Relaxed structures: MoP4

Films of MoP4 with (001) faces were cut to different thicknesses. Each has the bulk's composition, and bare surfaces. The in-plane lattice was held at the bulk's, and all atoms relaxed.

The (001) surface of MoP4 (C2/c), 5.4 Å film, relaxed in PBEsol (GPAW):
10
Lattice="5.2985 0 0 -2.6493 5.5619 0 0 0 16.4398" pbc="T T F"
P 1.525 3.129 6.377
P 4.153 0.963 6.756
P 1.991 1.044 7.025
P -0.559 3.069 7.095
Mo -2.267 4.844 7.088
P -0.065 2.493 9.345
Mo 1.643 0.718 9.352
P 2.683 4.518 9.415
P 0.522 4.599 9.683
P 3.149 2.433 10.062
